Crystal record: TiCu3In2 (P4/mmm)

TiCu3In2 was derived from TiRh3In2 (P4/mmm) by replacing Rh by Cu.

How was it computed?
PBEsol: plane-wave DFT, gave the structure
HSE06: hybrid DFT, at the PBEsol geometry

Computing times, on virtual CPUs of a shared AMD EPYC server
Method | k-points | One run
PBEsol | 12×12×4 | 70 s on 1 CPU
HSE06 | 10×10×3 | 59 s on 8 CPUs
HSE12s | 10×10×3 | 71 s on 8 CPUs
One run is the wall time to compute the 6-atom cell from scratch, at fixed geometry with those k-points, plus any analysis of its bands, orbitals and charges, which differs between methods.

PBEsol: This metal's shear constants change too much with the k-mesh or smearing to give. The plasma energy is the unscreened one, from the bands' slopes on the Fermi surface, which was sampled on a fine grid of its own, and not on the k-mesh. It is not the plasmon's energy, which is shifted by transitions between bands. Among metals that have been measured, Drude fits to optical data mostly come within 10% of such values for simple and noble metals. They are up to about 40% lower for transition metals and their compounds, and lower still for strongly correlated ones. The mean over directions is a root mean square. HSE06 tends to make a metal's bands too wide and its moments too large, so a GGA is often nearer to measurement. Bulk TiCu3In2 was computed with parallel spins. At its relaxed geometry under PBEsol, one antiparallel start ends within 15 meV per magnetic atom, so the true order is left open.

What does the calculation predict?
Property | Method and value
Formation energy (eV/atom) | PBEsol gives 0.004
Spin moment per atom (μB) | PBEsol gives 0.11, HSE06 gives 0.15
Volume per atom (Å³) | PBEsol gives 15.50
Drude plasma energy (mean over directions), in eV | PBEsol gives 4.76

It has no band gap in PBEsol. It has none in HSE06 or HSE12s either.

What is known of its stability?
At 0 K, PBEsol finds no imaginary vibration at the zone centre, though the machine-learned potential MACE-MPA-0 finds it unstable, with imaginary vibration in a supercell of 24 atoms (down to 41i cm⁻¹).

Where are the atoms?
The crystal is tetragonal (P4/mmm). Its primitive cell in POSCAR format:
TiCu3In2
1.0
3.0427 0 0
0 3.0427 0
0 0 10.0437
Ti Cu In
1 3 2
Direct
0 0 0
0.5 0.5 0.5
0.5 0.5 0.1518
0.5 0.5 0.8482
0 0 0.3235
0 0 0.6765